Relaxed structures: GaAl2N3

Biaxial strain was applied to GaAl2N3 in the (001) plane. Positive strain is tensile. Indices refer to the conventional cell of the ordered crystal (Cm). On the hexagonal axes of the simpler crystal in which Al and Ga aren't told apart, (001) is of the type {10-11}. The atoms and the rest of the lattice relaxed, so that the only stress is the imposed one.

GaAl2N3 (Cm), +1.2% biaxial strain in the (001) plane, relaxed in PBE:
{"group": "Cm", "cell": {"a": 11.716, "b": 3.197, "c": 7.423, "beta": 105.09}, "sites": [["Al", "2a", 0.0542, 0, 0.6108], ["Al", "2a", 0.1096, 0, 0.2233], ["Al", "2a", 0.3911, 0, 0.2781], ["Al", "2a", 0.4455, 0, 0.8892], ["Ga", "2a", 0.222, 0.5, 0.9475], ["Ga", "2a", 0.2776, 0.5, 0.5546], ["N", "2a", 0.0927, 0.5, 0.0766], ["N", "2a", 0.1457, 0.5, 0.6776], ["N", "2a", 0.2626, 0, 0.3954], ["N", "2a", 0.3222, 0, 0.0159], ["N", "2a", 0.4328, 0.5, 0.7425], ["N", "2a", 0.4841, 0.5, 0.3484]]}

GaAl2N3 (Cm), +2.4% biaxial strain in the (001) plane, relaxed in PBE:
{"group": "Cm", "cell": {"a": 11.855, "b": 3.235, "c": 7.368, "beta": 105.32}, "sites": [["Al", "2a", 0.0544, 0, 0.6115], ["Al", "2a", 0.1095, 0, 0.2235], ["Al", "2a", 0.3911, 0, 0.2787], ["Al", "2a", 0.4456, 0, 0.8894], ["Ga", "2a", 0.2224, 0.5, 0.9484], ["Ga", "2a", 0.2776, 0.5, 0.5549], ["N", "2a", 0.0931, 0.5, 0.0773], ["N", "2a", 0.1451, 0.5, 0.6762], ["N", "2a", 0.2629, 0, 0.3958], ["N", "2a", 0.3217, 0, 0.0143], ["N", "2a", 0.4332, 0.5, 0.7431], ["N", "2a", 0.4834, 0.5, 0.347]]}

GaAl2N3 (Cm), +3.6% biaxial strain in the (001) plane, relaxed in PBE:
{"group": "Cm", "cell": {"a": 11.994, "b": 3.273, "c": 7.314, "beta": 105.57}, "sites": [["Al", "2a", 0.0545, 0, 0.612], ["Al", "2a", 0.1095, 0, 0.2237], ["Al", "2a", 0.3912, 0, 0.2792], ["Al", "2a", 0.4457, 0, 0.8896], ["Ga", "2a", 0.2227, 0.5, 0.9491], ["Ga", "2a", 0.2776, 0.5, 0.5551], ["N", "2a", 0.0936, 0.5, 0.0781], ["N", "2a", 0.1445, 0.5, 0.6748], ["N", "2a", 0.2632, 0, 0.3963], ["N", "2a", 0.3213, 0, 0.0126], ["N", "2a", 0.4337, 0.5, 0.7439], ["N", "2a", 0.4828, 0.5, 0.3454]]}

GaAl2N3 (Cm), +3.6% biaxial strain in the (001) plane, other dimensions held, relaxed in PBE:
{"group": "Cm", "cell": {"a": 11.994, "b": 3.273, "c": 7.495, "beta": 105.37}, "sites": [["Al", "2a", 0.0542, 0, 0.6112], ["Al", "2a", 0.1095, 0, 0.2234], ["Al", "2a", 0.3909, 0, 0.2784], ["Al", "2a", 0.4456, 0, 0.8896], ["Ga", "2a", 0.2223, 0.5, 0.9477], ["Ga", "2a", 0.2775, 0.5, 0.5546], ["N", "2a", 0.093, 0.5, 0.0771], ["N", "2a", 0.1452, 0.5, 0.6766], ["N", "2a", 0.2628, 0, 0.3957], ["N", "2a", 0.3221, 0, 0.0151], ["N", "2a", 0.4332, 0.5, 0.7431], ["N", "2a", 0.4837, 0.5, 0.3475]]}
